Relaxed structures: LaCuAuGe2

In LaCuAuGe2, every Au atom was replaced by Ni, Rh or Ag. Each began in the structure of LaCuAuGe2, and the atoms and the lattice relaxed within its symmetry.

LaCuAuGe2 (I-4m2), relaxed in WC (GPAW):
{"group": "I-4m2", "cell": {"a": 4.285, "c": 10.454}, "sites": [["Au", "2d", 0, 0.5, 0.75], ["Cu", "2c", 0, 0.5, 0.25], ["Ge", "4e", 0, 0, 0.381], ["La", "2a", 0, 0, 0]]}

LaCuAuGe2 (I-4m2), relaxed in r2SCAN+rVV10 (VASP):
{"group": "I-4m2", "cell": {"a": 4.302, "c": 10.461}, "sites": [["Au", "2d", 0, 0.5, 0.75], ["Cu", "2c", 0, 0.5, 0.25], ["Ge", "4e", 0, 0, 0.381], ["La", "2a", 0, 0, 0]]}

LaCuNiGe2 (I-4m2), relaxed in WC (GPAW):
{"group": "I-4m2", "cell": {"a": 4.182, "c": 9.915}, "sites": [["Cu", "2c", 0, 0.5, 0.25], ["Ge", "4e", 0, 0, 0.3698], ["La", "2a", 0, 0, 0], ["Ni", "2d", 0, 0.5, 0.75]]}

LaCuNiGe2 (I-4m2), relaxed in r2SCAN+rVV10 (VASP):
{"group": "I-4m2", "cell": {"a": 4.197, "c": 9.955}, "sites": [["Cu", "2c", 0, 0.5, 0.25], ["Ge", "4e", 0, 0, 0.3691], ["La", "2a", 0, 0, 0], ["Ni", "2d", 0, 0.5, 0.75]]}

LaCuRhGe2 (I-4m2), relaxed in WC (GPAW):
{"group": "I-4m2", "cell": {"a": 4.223, "c": 10.223}, "sites": [["Cu", "2c", 0, 0.5, 0.25], ["Ge", "4e", 0, 0, 0.3738], ["La", "2a", 0, 0, 0], ["Rh", "2d", 0, 0.5, 0.75]]}

LaCuRhGe2 (I-4m2), relaxed in r2SCAN+rVV10 (VASP):
{"group": "I-4m2", "cell": {"a": 4.247, "c": 10.203}, "sites": [["Cu", "2c", 0, 0.5, 0.25], ["Ge", "4e", 0, 0, 0.3728], ["La", "2a", 0, 0, 0], ["Rh", "2d", 0, 0.5, 0.75]]}

LaCuAgGe2 (I-4m2), relaxed in WC (GPAW):
{"group": "I-4m2", "cell": {"a": 4.262, "c": 10.512}, "sites": [["Ag", "2d", 0, 0.5, 0.75], ["Cu", "2c", 0, 0.5, 0.25], ["Ge", "4e", 0, 0, 0.3817], ["La", "2a", 0, 0, 0]]}

LaCuAgGe2 (I-4m2), relaxed in r2SCAN+rVV10 (VASP):
{"group": "I-4m2", "cell": {"a": 4.285, "c": 10.56}, "sites": [["Ag", "2d", 0, 0.5, 0.75], ["Cu", "2c", 0, 0.5, 0.25], ["Ge", "4e", 0, 0, 0.3823], ["La", "2a", 0, 0, 0]]}

LaCuNiGe2 (I-4m2), held on the lattice of LaCuAuGe2, relaxed in r2SCAN (our DFT code):
{"group": "I-4m2", "cell": {"a": 4.317, "c": 10.481}, "sites": [["Cu", "2c", 0, 0.5, 0.25], ["Ge", "4e", 0, 0, 0.3657], ["La", "2a", 0, 0, 0], ["Ni", "2d", 0, 0.5, 0.75]]}

LaCuNiGe2 (I-4m2), held on the lattice of LaCuAuGe2, relaxed in PBEsol (our DFT code):
{"group": "I-4m2", "cell": {"a": 4.27, "c": 10.419}, "sites": [["Cu", "2c", 0, 0.5, 0.25], ["Ge", "4e", 0, 0, 0.3668], ["La", "2a", 0, 0, 0], ["Ni", "2d", 0, 0.5, 0.75]]}

LaCuNiGe2 (I-4m2), held on the lattice of LaCuAuGe2, relaxed in WC (GPAW):
{"group": "I-4m2", "cell": {"a": 4.285, "c": 10.454}, "sites": [["Cu", "2c", 0, 0.5, 0.25], ["Ge", "4e", 0, 0, 0.3669], ["La", "2a", 0, 0, 0], ["Ni", "2d", 0, 0.5, 0.75]]}

LaCuNiGe2 (I-4m2), held on the lattice of LaCuAuGe2, relaxed in r2SCAN+rVV10 (VASP):
{"group": "I-4m2", "cell": {"a": 4.302, "c": 10.459}, "sites": [["Cu", "2c", 0, 0.5, 0.25], ["Ge", "4e", 0, 0, 0.3662], ["La", "2a", 0, 0, 0], ["Ni", "2d", 0, 0.5, 0.75]]}
